Re3S4Se2 (P3m1)

This crystal was derived from W3S4Se2 (P3m1) by replacing W by Re.

How was it computed?
Structure relaxed by r2SCAN+D3(BJ) in the program VASP. Also run on that structure: RPA@r2SCAN (VASP). Relaxed separately: rev-vdW-DF2 (VASP).

Computing times, on virtual CPUs of a shared Intel Xeon server
Method | k-points | One run
r2SCAN+D3(BJ) (VASP) | 12×12×2 | not given
r2SCAN+D3(BJ) (GPAW) | 12×12×2 | 2.9 min on 8 CPUs
rev-vdW-DF2 (VASP) | 12×12×2 | not given
LAK (VASP) | 12×12×2 | not given
HLE17 (VASP) | 12×12×2 | not given
RPA@r2SCAN (VASP) | n/a | not given
One run is the wall time to compute the 9-atom cell from scratch, at fixed geometry with those k-points, plus any analysis of its bands, orbitals and charges, which differs between methods. The RPA's time for a cell covers about twenty starts of its program, on the primitive cell and several k-meshes, which count as one run.

A machine-learned potential finds that this structure, once disturbed, distorts and gains at least 69 meV per atom. The formation energy's elemental references include the S8 molecule. The RPA's numerical error is about 5 meV per atom in a crystal with a clear gap and 15 in one without, or at times three times that, so it doesn't resolve smaller differences. The density of states is a broadened average over interpolated bands, and can be 20% or more from the value at the Fermi level itself.

Where are the atoms?
The crystal is trigonal (P3m1). Its primitive cell in JSON:
{"lattice_angstrom": [[3.2834, 0.0, 0.0], [-1.6417, 2.8435, 0.0], [0.0, 0.0, 18.7707]], "species": ["S", "S", "S", "S", "Se", "Se", "Re", "Re", "Re"], "fractional": [[0.0, 0.0, 0.5935], [0.0, 0.0, 0.7482], [0.3333, 0.6667, 0.2783], [0.3333, 0.6667, 0.4327], [0.3333, 0.6667, 0.085], [0.3333, 0.6667, 0.9094], [0.0, 0.0, 0.9974], [0.0, 0.0, 0.3555], [0.3333, 0.6667, 0.6706]]}

What does the calculation predict?
Property | r2SCAN+D3(BJ) | rev-vdW-DF2 | RPA@r2SCAN
Formation energy (eV/atom) | −0.292 | −0.276 | −0.266
Volume per atom (Å³) | 19.47 | 18.59 | n/a
Density of states at E_F (states/eV per atom) | 0.91 | 0.96 | n/a

It has no band gap in r2SCAN+D3(BJ), and the states at the Fermi level are mainly Re d. The hybrid HSE06+D3(BJ) in the program VASP has no result, as it failed a test of convergence.